Relaxed structures: FeIr2Ni4Ge

The amount of Cu in strained FeIr2Ni4Ge was varied, by putting it in place of one Ni atom in cells of 32, 16 and 8 atoms. In each cell the atoms and the lattice normal to the strained plane relaxed.

FeIr2Ni4Ge (Pmmm), under -0.5% of biaxial strain in the (100) plane (on the ordered crystal's own axes), spin-polarized, relaxed in PBE:
{"group": "Pmmm", "cell": {"a": 3.743, "b": 5.112, "c": 5.157}, "sites": [["Fe", "1a", 0, 0, 0], ["Ge", "1g", 0, 0.5, 0.5], ["Ir", "1c", 0, 0, 0.5], ["Ir", "1e", 0, 0.5, 0], ["Ni", "4v", 0.5, 0.2445, 0.2439]]}

Cu substituting for Ni in FeIr2Ni4Ge (Pmmm), under -0.5% of biaxial strain in the (100) plane (on the ordered crystal's own axes), 6.25% Cu, spin-polarized, relaxed in PBE:
32
Lattice="0 -7.4861 0 -5.1344 -3.743 5.1877 -5.0897 3.743 -5.1432" pbc="T T T"
Ir -5.104 -3.74 -2.561
Ge -2.548 -3.743 -2.568
Ir -5.104 -0.003 -2.561
Ge -2.548 0 -2.568
Ge -7.668 -3.708 -2.536
Ge -7.668 -0.035 -2.536
Ni -8.963 -5.615 -1.227
Ni -6.355 -5.615 -1.221
Ni -3.865 -5.615 -1.237
Ni -8.984 -1.872 -1.205
Ni -6.36 -1.872 -1.228
Ni -3.864 -1.872 -1.233
Ir -7.666 -7.485 0.037
Ir -2.555 -7.483 0.013
Ir -7.666 -3.745 0.037
Fe -5.11 -3.743 0.021
Ir -2.555 -3.746 0.013
Fe -5.11 0 0.021
Ni -8.967 -5.615 1.304
Ni -6.36 -5.615 1.283
Ni -3.87 -5.615 1.279
Ni -1.249 -5.615 1.258
Ni -8.953 -1.872 1.314
Ni -6.362 -1.872 1.28
Ni -3.875 -1.872 1.275
Cu -1.249 -1.872 1.26
Ir -5.126 -7.488 2.602
Ir -5.126 -3.741 2.602
Ni -6.383 -9.358 3.919
Ni -6.394 -5.615 3.904
Fe -5.123 -11.201 5.175
Fe -5.123 -7.514 5.175

Cu substituting for Ni in FeIr2Ni4Ge (Pmmm), under -0.5% of biaxial strain in the (100) plane (on the ordered crystal's own axes), 12.5% Cu, spin-polarized, relaxed in PBE:
16
Lattice="-5.112 -3.743 0.041 5.112 -3.743 -0.041 -0.0412 -3.743 5.1753" pbc="T T T"
Ir -2.554 -3.749 0.024
Ir 2.558 -3.737 -0.017
Ni -1.25 -5.615 1.262
Ni 1.244 -5.615 1.257
Cu -1.251 -1.872 1.265
Ni 1.26 -1.872 1.264
Ge -2.588 -7.457 2.621
Ir -0.025 -7.48 2.586
Ge -2.588 -3.772 2.621
Ir -0.025 -3.749 2.586
Ni -1.287 -9.358 3.919
Ni 1.207 -9.358 3.915
Ni -1.294 -5.615 3.903
Ni 1.209 -5.615 3.913
Fe -0.03 -11.204 5.162
Fe -0.03 -7.511 5.162

Cu substituting for Ni in FeIr2Ni4Ge (Pmmm), under -0.5% of biaxial strain in the (100) plane (on the ordered crystal's own axes), 25% Cu, spin-polarized, relaxed in PBE:
8
Lattice="0 3.743 0 5.1116 0 -0.0861 0.0865 0 -5.1912" pbc="T T T"
Ir 2.65 0 -5.227
Cu 3.946 1.872 -4.008
Ni 1.342 1.872 -3.927
Ir 5.145 0 -2.688
Ge 2.575 0 -2.611
Ni 3.861 1.872 -1.357
Ni 1.249 1.872 -1.265
Fe 0.024 0 -0.027
